Relaxed structures: Mg5Ta3N8

One point defect at a time was put into Mg5Ta3N8: Ta vacancy; Mg-on-Ta antisite; O interstitial. The perfect cell has 32 atoms. Its lattice was held, and the atoms relaxed.

Mg5Ta3N8 (R-3m), relaxed in r2SCAN+rVV10:
{"group": "R-3m", "cell": {"a": 6.141, "c": 15.131}, "sites": [["Mg", "3a", 0, 0, 0], ["Mg", "3b", 0, 0, 0.5], ["Mg", "9d", 0, 0.5, 0.5], ["N", "6c", 0, 0, 0.2534], ["N", "18h", 0.0103, 0.5051, 0.255], ["Ta", "9e", 0, 0.5, 0]]}

A neutral Ta vacancy in Mg5Ta3N8 (R-3m), 32-atom cell, relaxed in r2SCAN:
{"group": "C2", "cell": {"a": 10.653, "b": 6.15, "c": 10.718, "beta": 109.35}, "sites": [["Mg", "2a", 0, 0.4963, 0], ["Mg", "2b", 0, 0.0041, 0.5], ["Mg", "4c", 0.002, 0.7508, 0.2332], ["Mg", "4c", 0.004, 0.2392, 0.238], ["Mg", "4c", 0.243, 0.9964, 0.7448], ["Mg", "4c", 0.2482, 0.0019, 0.2435], ["N", "4c", 0.1225, 0.7403, 0.6137], ["N", "4c", 0.1256, 0.2571, 0.6128], ["N", "4c", 0.1291, 0.496, 0.3849], ["N", "4c", 0.1299, 0.4948, 0.8807], ["N", "4c", 0.1326, 0.9945, 0.3807], ["N", "4c", 0.1343, 0.9957, 0.8811], ["N", "4c", 0.138, 0.2594, 0.1243], ["N", "4c", 0.1382, 0.735, 0.1245], ["Ta", "2b", 0, 0.5178, 0.5], ["Ta", "4c", 0.2491, 0.7697, 0.4907], ["Ta", "4c", 0.2492, 0.2606, 0.9963]]}

A neutral Ta vacancy in Mg5Ta3N8 (R-3m), 32-atom cell, relaxed in PBEsol:
{"group": "C2", "cell": {"a": 10.629, "b": 6.137, "c": 10.699, "beta": 109.34}, "sites": [["Mg", "2a", 0, 0.0031, 0], ["Mg", "2b", 0, 0.4978, 0.5], ["Mg", "4c", 0.0017, 0.7522, 0.7343], ["Mg", "4c", 0.0036, 0.2411, 0.7377], ["Mg", "4c", 0.2432, 0.9981, 0.2451], ["Mg", "4c", 0.2477, 0.0008, 0.7435], ["N", "4c", 0.1234, 0.7407, 0.1134], ["N", "4c", 0.1248, 0.2588, 0.1128], ["N", "4c", 0.1289, 0.497, 0.8846], ["N", "4c", 0.1308, 0.4973, 0.3816], ["N", "4c", 0.1329, 0.9959, 0.8817], ["N", "4c", 0.1344, 0.9977, 0.382], ["N", "4c", 0.1377, 0.7362, 0.6244], ["N", "4c", 0.1377, 0.2603, 0.6243], ["Ta", "2a", 0, 0.5094, 0], ["Ta", "4c", 0.2479, 0.7664, 0.9938], ["Ta", "4c", 0.249, 0.2533, 0.4979]]}

A neutral Ta vacancy in Mg5Ta3N8 (R-3m), 32-atom cell, relaxed in r2SCAN+rVV10:
{"group": "C2", "cell": {"a": 10.637, "b": 6.141, "c": 10.692, "beta": 109.37}, "sites": [["Mg", "2a", 0, 0.4967, 0], ["Mg", "2b", 0, 0.0037, 0.5], ["Mg", "4c", 0.0018, 0.7512, 0.2337], ["Mg", "4c", 0.0037, 0.2395, 0.2378], ["Mg", "4c", 0.2432, 0.997, 0.7449], ["Mg", "4c", 0.2478, 0.0017, 0.2435], ["N", "4c", 0.1227, 0.7405, 0.6138], ["N", "4c", 0.1254, 0.2573, 0.613], ["N", "4c", 0.1289, 0.4962, 0.3846], ["N", "4c", 0.1301, 0.4954, 0.8808], ["N", "4c", 0.1326, 0.9949, 0.3809], ["N", "4c", 0.1344, 0.996, 0.8811], ["N", "4c", 0.1376, 0.2594, 0.1243], ["N", "4c", 0.1378, 0.7356, 0.1245], ["Ta", "2b", 0, 0.5152, 0.5], ["Ta", "4c", 0.2488, 0.7684, 0.4917], ["Ta", "4c", 0.2494, 0.2595, 0.9969]]}

A neutral Mg-on-Ta antisite in Mg5Ta3N8 (R-3m), 32-atom cell, relaxed in r2SCAN:
32
Lattice="-3.0752 5.3265 0 6.1505 0 0 0 -3.551 -10.1124" pbc="T T T"
Mg 0.008 -3.546 -10.102
Ta 3.203 -3.546 -10.102
Ta -1.452 -0.825 -10.017
N 3.038 -1.772 -8.932
N -0.04 -1.705 -8.923
N -1.511 0.841 -8.947
N 1.463 0.892 -8.935
Mg 1.477 -2.612 -7.504
Mg 4.592 -2.609 -7.462
Mg -0.004 0.005 -7.522
Mg 3.035 0.025 -7.531
N 1.516 -0.794 -6.27
N 4.582 -0.791 -6.266
N -0.043 1.738 -6.242
N 3.038 1.739 -6.248
Ta -1.504 0.899 -5.069
Mg 3.048 -1.771 -5.045
Mg 6.136 -1.771 -5.045
Ta 1.571 0.887 -5.022
N -0.037 0.046 -3.843
N 3.032 0.047 -3.849
N -1.56 2.579 -3.821
N 1.507 2.577 -3.825
Mg -0.04 1.76 -2.559
Mg 3.072 1.781 -2.569
Mg -1.599 4.397 -2.587
Mg 1.517 4.395 -2.629
N 4.539 0.893 -1.156
N 3.035 3.49 -1.167
N -0.038 3.557 -1.159
N 1.564 0.944 -1.143
Ta 1.623 2.61 -0.073

A neutral Mg-on-Ta antisite in Mg5Ta3N8 (R-3m), 32-atom cell, relaxed in PBEsol:
32
Lattice="-3.0684 5.3146 0 6.1367 0 0 0 -3.543 -10.0954" pbc="T T T"
Mg 0.003 -3.538 -10.085
Ta 3.155 -3.538 -10.085
Ta -1.463 -0.844 -10.025
N 3.035 -1.767 -8.913
N -0.034 -1.703 -8.914
N -1.499 0.844 -8.937
N 1.461 0.878 -8.925
Mg 1.48 -2.612 -7.49
Mg 4.584 -2.608 -7.46
Mg -0.007 0.001 -7.512
Mg 3.036 0.021 -7.523
N 1.514 -0.794 -6.258
N 4.574 -0.792 -6.256
N -0.035 1.73 -6.229
N 3.036 1.732 -6.238
Ta -1.514 0.895 -5.052
Mg 3.044 -1.767 -5.037
Mg 6.121 -1.767 -5.037
Ta 1.554 0.887 -5.022
N -0.032 0.049 -3.836
N 3.034 0.051 -3.845
N -1.554 2.576 -3.815
N 1.506 2.574 -3.817
Mg -0.033 1.76 -2.551
Mg 3.061 1.78 -2.561
Mg -1.589 4.393 -2.583
Mg 1.516 4.389 -2.614
N -0.033 3.548 -1.161
N 3.034 3.484 -1.16
N 1.57 0.937 -1.137
N 4.529 0.904 -1.148
Ta 1.606 2.625 -0.048

A neutral Mg-on-Ta antisite in Mg5Ta3N8 (R-3m), 32-atom cell, relaxed in r2SCAN+rVV10:
32
Lattice="-3.0705 5.3183 0 6.1411 0 0 0 -3.5456 -10.0875" pbc="T T T"
Mg 0.006 -3.541 -10.077
Ta 3.188 -3.541 -10.077
Ta -1.456 -0.828 -10
N 3.035 -1.769 -8.906
N -0.038 -1.703 -8.902
N -1.508 0.842 -8.925
N 1.462 0.888 -8.912
Mg 1.477 -2.611 -7.485
Mg -0.005 0.003 -7.504
Mg 3.032 0.024 -7.515
Mg 4.587 -2.607 -7.447
N 1.514 -0.795 -6.255
N 4.576 -0.793 -6.252
N -0.039 1.735 -6.227
N 3.035 1.736 -6.234
Ta -1.507 0.896 -5.053
Mg 3.044 -1.768 -5.033
Mg 6.126 -1.768 -5.033
Ta 1.563 0.886 -5.013
N -0.035 0.046 -3.831
N 3.031 0.048 -3.838
N -1.557 2.578 -3.811
N 1.505 2.575 -3.814
Mg -0.038 1.759 -2.551
Mg 3.066 1.78 -2.562
Mg -1.594 4.393 -2.581
Mg 1.517 4.389 -2.618
N 4.533 0.895 -1.153
N 3.033 3.486 -1.163
N -0.036 3.551 -1.16
N 1.563 0.94 -1.141
Ta 1.614 2.61 -0.066

A neutral O interstitial in Mg5Ta3N8 (R-3m), 32-atom cell, relaxed in r2SCAN:
33
Lattice="-3.0752 5.3265 0 6.1505 0 0 0 -3.551 -10.1124" pbc="T T T"
Ta -1.483 -0.856 -9.977
Ta 1.594 -0.808 -9.977
Ta 0.098 1.784 -9.977
Mg 3.075 1.775 -9.979
N 3.093 -1.765 -8.79
N -0.036 -1.709 -8.819
N -1.498 0.823 -8.819
N 1.523 0.879 -8.755
Mg -0.035 -0.02 -7.508
Mg 3.057 -0.025 -7.512
Mg -1.567 2.647 -7.523
Mg 1.507 2.66 -7.512
N 1.442 -0.886 -6.202
N 4.599 -0.896 -6.227
N -0.046 1.692 -6.202
N 3.021 1.744 -6.223
Ta 1.431 0.826 -5.06
Ta 4.507 0.813 -5.03
Mg -0.073 3.509 -5.047
Ta 2.957 3.497 -5.03
N -0.101 -0.059 -3.92
N 3.048 -0.006 -3.885
N 1.519 2.643 -3.885
N -1.668 2.588 -3.841
Mg -0.206 1.826 -2.569
Mg -1.597 4.235 -2.569
Mg 2.987 1.725 -2.505
Mg 1.493 4.413 -2.467
O 1.262 0.729 -2.084
N 4.526 0.889 -1.124
N -0.025 3.536 -1.132
N 3.033 3.475 -1.124
N 1.617 0.934 -0.748

A neutral O interstitial in Mg5Ta3N8 (R-3m), 32-atom cell, relaxed in PBEsol:
33
Lattice="-3.0684 5.3146 0 6.1367 0 0 0 -3.543 -10.0954" pbc="T T T"
Ta -1.488 -0.859 -9.979
Mg 3.068 1.771 -9.969
Ta 1.583 -0.813 -9.946
Ta 0.088 1.777 -9.946
N 3.082 -1.764 -8.775
N -0.03 -1.706 -8.805
N -1.493 0.827 -8.805
N 1.522 0.879 -8.741
Mg -0.036 -0.021 -7.494
Mg 3.052 -0.024 -7.499
Mg -1.565 2.639 -7.509
Mg 1.505 2.655 -7.499
N 1.437 -0.888 -6.191
N 4.587 -0.895 -6.218
N -0.051 1.688 -6.191
N 3.012 1.739 -6.214
Ta 1.434 0.828 -5.039
Ta 4.503 0.815 -5.028
Mg -0.071 3.502 -5.039
Ta 2.958 3.492 -5.028
N -0.1 -0.058 -3.909
N 3.036 -0.005 -3.874
N 1.514 2.632 -3.874
N -1.667 2.581 -3.84
Mg -0.21 1.831 -2.57
Mg -1.588 4.217 -2.57
Mg 2.981 1.721 -2.496
Mg 1.496 4.407 -2.459
O 1.232 0.712 -2.076
N 4.521 0.894 -1.119
N -0.018 3.533 -1.13
N 3.035 3.468 -1.119
N 1.629 0.94 -0.768

A neutral O interstitial in Mg5Ta3N8 (R-3m), 32-atom cell, relaxed in r2SCAN+rVV10:
33
Lattice="-3.0705 5.3183 0 6.1411 0 0 0 -3.5456 -10.0875" pbc="T T T"
Ta -1.484 -0.857 -9.956
Mg 3.071 1.773 -9.957
Ta 1.589 -0.807 -9.95
Ta 0.096 1.78 -9.95
N 3.088 -1.763 -8.766
N -0.034 -1.708 -8.796
N -1.496 0.825 -8.796
N 1.522 0.879 -8.732
Mg -0.035 -0.02 -7.489
Mg 3.052 -0.025 -7.493
Mg -1.565 2.642 -7.505
Mg 1.504 2.656 -7.493
N 1.44 -0.887 -6.188
N 4.591 -0.895 -6.214
N -0.048 1.691 -6.188
N 3.016 1.741 -6.21
Ta 1.432 0.827 -5.041
Ta 4.503 0.814 -5.02
Mg -0.072 3.504 -5.035
Ta 2.956 3.493 -5.02
N -0.103 -0.059 -3.907
N 3.042 -0.006 -3.872
N 1.516 2.637 -3.872
N -1.665 2.584 -3.832
Mg -0.207 1.827 -2.563
Mg -1.592 4.225 -2.563
Mg 2.98 1.721 -2.496
Mg 1.493 4.408 -2.463
O 1.25 0.721 -2.08
N 4.522 0.889 -1.123
N -0.024 3.532 -1.133
N 3.031 3.472 -1.123
N 1.618 0.934 -0.751
